ScSeF (Cmcm)

ScSeF was derived from YSeF (Pnma) by replacing Y by Sc.

How was it computed?
The geometry is from PBEsol (our DFT code, 420 eV cutoff) under symmetry constraints. Single-point runs followed with the hybrid HSE06 (our DFT code).

Computing times, on virtual CPUs of a shared AMD EPYC server
Method | k-points | One run
PBEsol (our DFT code) | 2×6×5 | 22 s on 1 CPU
MS0 (VASP) | 2×6×5 | not given
r2SCAN (our DFT code) | 2×6×5 | 31 s on 1 CPU
B1WC (VASP) | 1×4×3 | not given
HSE06 (our DFT code) | 2×5×4 | 1.7 min on 2 CPUs
One run is the wall time to compute the 12-atom cell from scratch, at fixed geometry with those k-points, plus any analysis of its bands, orbitals and charges, which differs between methods. Semilocal runs correct the energies, forces and stresses of HSE06 (our DFT code) for a coarse k-mesh, and a single run's time leaves them out.

For the thermal conductivity, force constants were fitted to randomly displaced supercells, with k-meshes of their own, for the phonons' Boltzmann equation with three-phonon, four-phonon and isotope scattering. The crystal is perfect, ordered and at its 0 K volume, and conduction and scattering by electrons are left out. With PBEsol, half of about 90 measured crystals came within a fifth and nine in ten within a factor of 1.7, not counting the softest and most anharmonic, for which no value is given. Heat that tunnels between modes is added, by Wigner's formula. Where vibrations are sensitive to thermal motion, as here, PBEsol has typically come out a sixth too low. A learned potential lacks long-range dipole forces, and is typically 10 to 25% from DFT. The HSE06 k-mesh is coarse, which can put its gap about 0.05 eV off.

Where are the atoms?
The crystal is orthorhombic (Cmcm). Its 12-atom cell in extended XYZ format, in Å:
12
Lattice="10.702 0 0 0 3.8022 0 0 0 5.2535" pbc="T T T"
F 4.689 0.951 2.627
F 6.013 2.852 2.627
F 0.662 2.852 0
F 10.04 0.951 0
Se 1.739 0.951 2.627
Se 8.963 2.852 2.627
Se 3.612 2.852 0
Se 7.09 0.951 0
Sc 1.569 0.951 0
Sc 9.133 2.852 0
Sc 3.782 2.852 2.627
Sc 6.92 0.951 2.627

What does the calculation predict?
Method | Band gap (eV) | Formation energy (eV/atom) | Volume per atom (Å³) | Mean lattice thermal conductivity at 300 K (W/(m K))
PBEsol | 1.33 | −2.663 | 17.81 | 3.60
HSE06 | 2.34 | n/a | n/a | n/a

In PBEsol the valence edge is mainly Se p; the conduction edge is mainly Sc d. The machine-learned potential PET-MAD-S 1.6 disagrees on the mean lattice thermal conductivity at 300 K, giving 4.59 W/(m K).

What is known of its stability?
At 0 K, PBEsol finds no imaginary vibration at the zone centre.